Relaxed structures: Mn3Fe3Ge2

In Mn3Fe3Ge2, one Ge atom in 6 (site 1 of 2) was replaced by Al, As or In. All runs used one cell of 24 atoms, in which the atoms and the lattice relaxed.

Mn3Fe3Ge2 (P-6m2), spin-polarized, relaxed in r2SCAN:
{"group": "P-6m2", "cell": {"a": 5.319, "c": 4.261}, "sites": [["Fe", "3k", 0.349, 0.1745, 0.5], ["Ge", "1a", 0, 0, 0], ["Ge", "1d", "1/3", "2/3", 0.5], ["Mn", "3j", 0.0029, 0.5015, 0]]}

Al substituting for Ge (site 1 of 2) in Mn3Fe3Ge2 (P-6m2), 1 in 6, spin-polarized, relaxed in r2SCAN:
{"group": "R32", "cell": {"a": 9.23, "c": 12.781}, "sites": [["Al", "3a", 0, 0, 0], ["Fe", "9e", 0, 0.825, 0.5], ["Fe", "18f", 0, 0.8265, 0.8338], ["Ge", "6c", 0, 0, 0.3338], ["Ge", "9e", 0, 0.3343, 0.5], ["Mn", "9d", 0, 0.4982, 0], ["Mn", "18f", 0.0003, 0.4989, 0.6668]]}

Al substituting for Ge (site 1 of 2) in Mn3Fe3Ge2 (P-6m2), 1 in 6, spin-polarized, relaxed in PBEsol:
{"group": "R32", "cell": {"a": 8.809, "c": 12.236}, "sites": [["Al", "3a", 0, 0, 0], ["Fe", "9e", 0, 0.8287, 0.5], ["Fe", "18f", 0.0007, 0.8278, 0.1664], ["Ge", "6c", 0, 0, 0.3328], ["Ge", "9e", 0, 0.3346, 0.5], ["Mn", "9d", 0, 0.5066, 0], ["Mn", "18f", 0.0011, 0.5078, 0.3331]]}

As substituting for Ge (site 1 of 2) in Mn3Fe3Ge2 (P-6m2), 1 in 6, spin-polarized, relaxed in r2SCAN:
{"group": "R32", "cell": {"a": 9.277, "c": 12.852}, "sites": [["As", "3a", 0, 0, 0], ["Fe", "9e", 0, 0.8264, 0.5], ["Fe", "18f", 0.0007, 0.8233, 0.1676], ["Ge", "6c", 0, 0, 0.3333], ["Ge", "9e", 0, 0.3334, 0.5], ["Mn", "9d", 0, 0.4985, 0], ["Mn", "18f", 0.0017, 0.4993, 0.3333]]}

As substituting for Ge (site 1 of 2) in Mn3Fe3Ge2 (P-6m2), 1 in 6, spin-polarized, relaxed in PBEsol:
{"group": "R32", "cell": {"a": 8.793, "c": 12.267}, "sites": [["As", "3a", 0, 0, 0], ["Fe", "9e", 0, 0.8274, 0.5], ["Fe", "18f", 0.0005, 0.8289, 0.8327], ["Ge", "6c", 0, 0, 0.334], ["Ge", "9e", 0, 0.3327, 0.5], ["Mn", "9d", 0, 0.5065, 0], ["Mn", "18f", 0.0003, 0.5065, 0.6666]]}

In substituting for Ge (site 1 of 2) in Mn3Fe3Ge2 (P-6m2), 1 in 6, spin-polarized, relaxed in r2SCAN:
{"group": "R32", "cell": {"a": 9.349, "c": 12.884}, "sites": [["Fe", "9e", 0, 0.8289, 0.5], ["Fe", "18f", 0.0026, 0.8205, 0.1691], ["Ge", "6c", 0, 0, 0.3323], ["Ge", "9e", 0, 0.3354, 0.5], ["In", "3a", 0, 0, 0], ["Mn", "9d", 0, 0.4989, 0], ["Mn", "18f", 0.007, 0.5016, 0.3327]]}

In substituting for Ge (site 1 of 2) in Mn3Fe3Ge2 (P-6m2), 1 in 6, spin-polarized, relaxed in PBEsol:
{"group": "R32", "cell": {"a": 8.902, "c": 12.286}, "sites": [["Fe", "9e", 0, 0.8305, 0.5], ["Fe", "18f", 0.0024, 0.8228, 0.1691], ["Ge", "6c", 0, 0, 0.3323], ["Ge", "9e", 0, 0.3353, 0.5], ["In", "3a", 0, 0, 0], ["Mn", "9d", 0, 0.5057, 0], ["Mn", "18f", 0.0071, 0.5114, 0.3327]]}
